Computed properties of PN2F5 (P1)

The starting structure is a calculated one from the Alexandria database (agm005954813).

The geometry is from rVV10 (our DFT code, 420 eV cutoff). Values from the hybrid HSE06+D3(BJ) (our DFT code) and the machine-learned potential SevenNet-l3i5+D3(BJ) follow a separate relaxation.

Computing times, on virtual CPUs of a shared AMD EPYC server
Method | k-points | One run
rVV10 (our DFT code) | 6×5×6 | 63 s on 1 CPU
OFR2 (VASP) | 6×5×6 | not given
r2SCAN+D3(BJ) (our DFT code) | 6×5×6 | 61 s on 1 CPU
DD-r2SCANH (VASP) | 3×3×3 | not given
HSE06+D3(BJ) (our DFT code) | 4×3×4 | 66 s on 1 CPU
SevenNet-l3i5+D3(BJ) | n/a | under 1 s on 1 CPU
One run is the wall time to compute the 8-atom cell from scratch, at fixed geometry with those k-points, plus any analysis of its bands, orbitals and charges, which differs between methods. One run of DD-r2SCANH (VASP) leaves out the run for its permittivity. Semilocal runs correct the energies, forces and stresses of HSE06+D3(BJ) (our DFT code) for a coarse k-mesh, and a single run's time leaves them out.

The formation energy's elemental references include orthorhombic P. HSE06+D3(BJ) (our DFT code): In tests on layered crystals, this functional made a layer's own lattice about 1% too small, and put the layers about 3% too close. The HSE06+D3(BJ) k-mesh is coarse, which can put its gap about 0.05 eV off.

Property | Method and value
Band gap (eV) | rVV10 gives 7.41, HSE06+D3(BJ) gives 10.36
Formation energy (eV/atom) | rVV10 gives −1.937, HSE06+D3(BJ) gives −2.054, SevenNet-l3i5+D3(BJ) gives −1.946
Volume per atom (Å³) | rVV10 gives 15.89, HSE06+D3(BJ) gives 17.22, SevenNet-l3i5+D3(BJ) gives 17.60
Bulk modulus (GPa) | rVV10 gives 7, SevenNet-l3i5+D3(BJ) gives 6

In rVV10 the gap is indirect; the valence edge is mainly F p; the conduction edge is mainly N p. In VASP, rVV10 gives a volume per atom of 15.22 Å³. The hybrid DD-r2SCANH in the program VASP disagrees on the band gap, giving 15.04 eV. Local-orbital vdW-DF2 in the program SIESTA disagrees on the volume per atom, giving 14.56 Å³.

At 0 K, rVV10 finds no imaginary vibration at the zone centre, though HSE06+D3(BJ) finds a vibration that is very soft or unstable. r2SCAN+D3(BJ) in our DFT code relaxes the crystal into a higher symmetry, or very nearly so.

The crystal is triclinic (P1). Its primitive cell in POSCAR format:
PN2F5
1.0
4.6484 -0.628 -0.3263
0.8127 5.4894 -0.454
1.4429 0.2823 4.7491
N F P
2 5 1
Direct
0.319 0.5043 0.3653
0.4476 0.4963 0.5271
0.207 0.9957 0.7065
0.2869 0.008 0.1337
0.8598 0.2429 0.9384
0.808 0.0066 0.3189
0.8694 0.7559 0.9608
0.0055 0.0017 0.0117